Relaxed structures: Fe3Ni2

Films of Fe3Ni2 were cut with (001) or (100) faces. Each has the bulk's composition, and bare surfaces. The in-plane lattice was held at the bulk's, and all atoms relaxed.

The (001) surface of Fe3Ni2 (Pmna), 11.3 Å film, spin-polarized, relaxed in r2SCAN:
10
Lattice="4.084 0 0 0 2.4558 0 0 0 23.0374" pbc="T T F"
Ni 0 1.736 6.505
Fe 2.042 0.766 7.459
Fe 0 2.454 8.658
Fe 2.042 1.728 9.894
Ni 0 0.684 10.884
Ni 2.042 0.684 12.153
Fe 0 1.728 13.143
Fe 2.042 2.454 14.38
Fe 0 0.766 15.579
Ni 2.042 1.736 16.533

The (001) surface of Fe3Ni2 (Pmna), 11.3 Å film, spin-polarized, relaxed in PBEsol:
10
Lattice="4.0072 0 0 0 2.4295 0 0 0 23.0374" pbc="T T F"
Ni 0 1.665 6.556
Fe 2.004 0.751 7.514
Fe 0 0.015 8.685
Fe 2.004 1.74 9.891
Ni 0 0.687 10.896
Ni 2.004 0.687 12.141
Fe 0 1.74 13.146
Fe 2.004 0.015 14.352
Fe 0 0.751 15.524
Ni 2.004 1.665 16.481

The (100) surface of Fe3Ni2 (Pmna), 8.0 Å film, spin-polarized, relaxed in r2SCAN:
20
Lattice="2.4558 0 0 0 11.3662 0 0 0 19.0108" pbc="T T F"
Ni 0.833 3.437 6.445
Fe 0 5.683 6.397
Ni 1.623 7.929 6.445
Fe 1.838 1.192 6.531
Fe 0.617 10.174 6.531
Fe 1.763 4.468 8.411
Fe 0.693 6.898 8.411
Ni 0.715 2.199 8.505
Ni 1.741 9.167 8.505
Fe 0 0 8.559
Ni 0.715 3.484 10.505
Fe 0 5.683 10.452
Ni 1.741 7.882 10.505
Fe 1.763 1.215 10.599
Fe 0.693 10.151 10.599
Fe 1.838 4.491 12.48
Fe 0.617 6.875 12.48
Fe 0 0 12.614
Ni 0.833 2.246 12.565
Ni 1.623 9.12 12.565
